Relaxed structures: Nb2NiSi2

The amount of V in Nb2NiSi2 was varied, by putting it in place of one Nb atom in cells of 35, 20 and 10 atoms. In each cell the atoms and the lattice relaxed.

Nb2NiSi2 (Immm), relaxed in rVV10 (VASP):
{"group": "Immm", "cell": {"a": 3.662, "b": 5.096, "c": 7.781}, "sites": [["Nb", "4i", 0, 0, 0.2994], ["Ni", "2b", 0, 0.5, 0.5], ["Si", "4g", 0, 0.2656, 0]]}

Nb2NiSi2 (Immm), relaxed in HSE06 (our DFT code):
{"group": "Immm", "cell": {"a": 3.612, "b": 5.029, "c": 7.712}, "sites": [["Nb", "4i", 0, 0, 0.3], ["Ni", "2b", 0, 0.5, 0.5], ["Si", "4g", 0, 0.2639, 0]]}

V substituting for Nb in Nb2NiSi2 (Immm), 7.14% V, relaxed in r2SCAN (our DFT code):
{"group": "C2", "cell": {"a": 15.519, "b": 7.702, "c": 8.819, "beta": 111.3}, "sites": [["Nb", "2a", 0, 0.7009, 0], ["Nb", "4c", 0.0712, 0.7994, 0.716], ["Nb", "4c", 0.0715, 0.2002, 0.7142], ["Nb", "4c", 0.1423, 0.6991, 0.4267], ["Nb", "4c", 0.1428, 0.2991, 0.4296], ["Nb", "4c", 0.2132, 0.7994, 0.1423], ["Nb", "4c", 0.2144, 0.2005, 0.1427], ["Ni", "2b", 0, 0.5006, 0.5], ["Ni", "4c", 0.0715, 0.0016, 0.2149], ["Ni", "4c", 0.143, 0.4992, 0.9286], ["Ni", "4c", 0.215, 0.9998, 0.644], ["Si", "4c", 0.0036, 0.4962, 0.2452], ["Si", "4c", 0.0677, 0.9989, 0.4672], ["Si", "4c", 0.0741, 0.007, 0.9631], ["Si", "4c", 0.1371, 0.4961, 0.1779], ["Si", "4c", 0.147, 0.5003, 0.6767], ["Si", "4c", 0.2097, 0.0004, 0.8954], ["Si", "4c", 0.2185, 0, 0.3913], ["V", "2a", 0, 0.3039, 0]]}

V substituting for Nb in Nb2NiSi2 (Immm), 7.14% V, relaxed in PBEsol (our DFT code):
{"group": "C2", "cell": {"a": 15.498, "b": 7.656, "c": 8.791, "beta": 111.41}, "sites": [["Nb", "2a", 0, 0.7013, 0], ["Nb", "4c", 0.0713, 0.7991, 0.7163], ["Nb", "4c", 0.0715, 0.2004, 0.714], ["Nb", "4c", 0.1422, 0.6992, 0.4267], ["Nb", "4c", 0.1428, 0.2987, 0.4296], ["Nb", "4c", 0.2131, 0.7992, 0.1422], ["Nb", "4c", 0.2145, 0.2008, 0.1428], ["Ni", "2b", 0, 0.5007, 0.5], ["Ni", "4c", 0.0715, 0.0017, 0.215], ["Ni", "4c", 0.1431, 0.4992, 0.9286], ["Ni", "4c", 0.215, 0.9998, 0.644], ["Si", "4c", 0.0038, 0.4962, 0.245], ["Si", "4c", 0.0675, 0.9987, 0.4674], ["Si", "4c", 0.0743, 0.0072, 0.9631], ["Si", "4c", 0.1369, 0.4961, 0.178], ["Si", "4c", 0.1472, 0.5002, 0.6765], ["Si", "4c", 0.2095, 0.0005, 0.8955], ["Si", "4c", 0.2187, 0, 0.3912], ["V", "2a", 0, 0.3036, 0]]}

V substituting for Nb in Nb2NiSi2 (Immm), 7.14% V, relaxed in HSE06 (our DFT code):
{"group": "C2", "cell": {"a": 15.484, "b": 7.678, "c": 8.791, "beta": 111.38}, "sites": [["Nb", "2a", 0, 0.7005, 0], ["Nb", "4c", 0.0712, 0.7997, 0.716], ["Nb", "4c", 0.0716, 0.1998, 0.7146], ["Nb", "4c", 0.1422, 0.6988, 0.4267], ["Nb", "4c", 0.1428, 0.2995, 0.4296], ["Nb", "4c", 0.2131, 0.7998, 0.1424], ["Nb", "4c", 0.2141, 0.2002, 0.1425], ["Ni", "2b", 0, 0.5004, 0.5], ["Ni", "4c", 0.0715, 0.0019, 0.2149], ["Ni", "4c", 0.143, 0.4995, 0.9286], ["Ni", "4c", 0.215, 0.9997, 0.644], ["Si", "4c", 0.0035, 0.4962, 0.2451], ["Si", "4c", 0.0677, 0.9991, 0.4672], ["Si", "4c", 0.0741, 0.0066, 0.9632], ["Si", "4c", 0.1371, 0.4961, 0.1778], ["Si", "4c", 0.147, 0.5003, 0.6767], ["Si", "4c", 0.2098, 0.0002, 0.8954], ["Si", "4c", 0.2184, 0, 0.3914], ["V", "2a", 0, 0.3043, 0]]}

V substituting for Nb in Nb2NiSi2 (Immm), 12.5% V, relaxed in r2SCAN (our DFT code):
{"group": "Fmm2", "cell": {"a": 7.235, "b": 10.046, "c": 15.354}, "sites": [["Nb", "4a", 0, 0, 0.1499], ["Nb", "4a", 0, 0, 0.3507], ["Nb", "4a", 0, 0, 0.6506], ["Nb", "8b", 0.25, 0.25, 0.1004], ["Nb", "8b", 0.25, 0.25, 0.3999], ["Ni", "8c", 0, 0.249, 0.2502], ["Ni", "8d", 0.249, 0, 0.4992], ["Si", "8c", 0, 0.1296, 0.9972], ["Si", "8c", 0, 0.1333, 0.5001], ["Si", "16e", 0.247, 0.1171, 0.7516], ["V", "4a", 0, 0, 0.8483]]}

V substituting for Nb in Nb2NiSi2 (Immm), 12.5% V, relaxed in PBEsol (our DFT code):
{"group": "Fmm2", "cell": {"a": 7.205, "b": 10.035, "c": 15.264}, "sites": [["Nb", "4a", 0, 0, 0.1499], ["Nb", "4a", 0, 0, 0.3508], ["Nb", "4a", 0, 0, 0.6504], ["Nb", "8b", 0.25, 0.25, 0.1005], ["Nb", "8b", 0.25, 0.25, 0.3998], ["Ni", "8c", 0, 0.2488, 0.2502], ["Ni", "8d", 0.2489, 0, 0.4993], ["Si", "8c", 0, 0.1299, 0.9973], ["Si", "8c", 0, 0.1338, 0.5001], ["Si", "16e", 0.2469, 0.1167, 0.7516], ["V", "4a", 0, 0, 0.8485]]}

V substituting for Nb in Nb2NiSi2 (Immm), 12.5% V, relaxed in HSE06 (our DFT code):
{"group": "Fmm2", "cell": {"a": 7.208, "b": 10.025, "c": 15.306}, "sites": [["Nb", "4a", 0, 0, 0.15], ["Nb", "4a", 0, 0, 0.3505], ["Nb", "4a", 0, 0, 0.6511], ["Nb", "8b", 0.25, 0.25, 0.1002], ["Nb", "8b", 0.25, 0.25, 0.4001], ["Ni", "8c", 0, 0.249, 0.2502], ["Ni", "8d", 0.2491, 0, 0.4991], ["Si", "8c", 0, 0.1296, 0.9973], ["Si", "8c", 0, 0.1331, 0.5002], ["Si", "16e", 0.2471, 0.1172, 0.7516], ["V", "4a", 0, 0, 0.8479]]}

V substituting for Nb in Nb2NiSi2 (Immm), 25% V, relaxed in r2SCAN (our DFT code):
10
Lattice="-1.8059 -2.5044 -3.8081 -1.8059 -2.5044 3.8081 -3.6073 5.0055 0" pbc="T T T"
Nb -3.61 -0.002 -2.298
V -1.806 -2.504 -1.502
Si -3.589 -3.702 0.021
Si -3.584 -1.344 -0.03
Ni -5.409 -0.014 0.009
Ni -1.81 0.011 0.009
Si -3.635 1.341 -0.03
Si -3.63 3.698 0.021
Nb -1.806 -2.504 1.528
Nb -3.61 -0.002 2.271

V substituting for Nb in Nb2NiSi2 (Immm), 25% V, relaxed in PBEsol (our DFT code):
10
Lattice="-1.7987 -2.5024 -3.7858 -1.7987 -2.5024 3.7858 -3.5928 5.0015 0" pbc="T T T"
Nb -3.595 -0.002 -2.283
V -1.799 -2.502 -1.496
Si -3.574 -3.695 0.022
Si -3.569 -1.348 -0.03
Ni -5.387 -0.016 0.01
Ni -1.804 0.013 0.01
Si -3.622 1.344 -0.03
Si -3.616 3.692 0.022
Nb -1.799 -2.502 1.522
Nb -3.595 -0.002 2.255

V substituting for Nb in Nb2NiSi2 (Immm), 25% V, relaxed in rVV10 (VASP):
10
Lattice="-1.8239 -2.5342 -3.8309 -1.8239 -2.5342 3.8309 -3.6428 5.0646 0" pbc="T T T"
Nb -3.645 -0.002 -2.31
V -1.824 -2.534 -1.514
Si -3.624 -3.738 0.022
Si -3.618 -1.37 -0.032
Ni -5.462 -0.016 0.011
Ni -1.829 0.012 0.011
Si -3.672 1.366 -0.032
Si -3.666 3.735 0.022
Nb -1.824 -2.534 1.54
Nb -3.645 -0.002 2.281

V substituting for Nb in Nb2NiSi2 (Immm), 25% V, relaxed in HSE06 (our DFT code):
10
Lattice="-1.7997 -2.498 -3.7958 -1.7997 -2.498 3.7958 -3.5947 4.9926 0" pbc="T T T"
Nb -3.597 -0.002 -2.294
V -1.8 -2.498 -1.494
Si -3.577 -3.692 0.02
Si -3.572 -1.338 -0.03
Ni -5.392 -0.013 0.012
Ni -1.803 0.01 0.012
Si -3.622 1.335 -0.03
Si -3.618 3.689 0.02
Nb -1.8 -2.498 1.518
Nb -3.597 -0.002 2.268

V substituting for Nb in Nb2NiSi2 (Immm), 25% V, relaxed in LDA (SIESTA):
10
Lattice="-1.7865 -2.4918 -3.7617 -1.7865 -2.4918 3.7617 -3.5679 4.9799 0" pbc="T T T"
Nb -3.57 -0.002 -2.266
V -1.786 -2.492 -1.49
Si -3.55 -3.678 0.023
Si -3.543 -1.346 -0.032
Ni -5.349 -0.018 0.01
Ni -1.792 0.014 0.01
Si -3.598 1.342 -0.032
Si -3.591 3.674 0.023
Nb -1.786 -2.492 1.516
Nb -3.57 -0.002 2.237
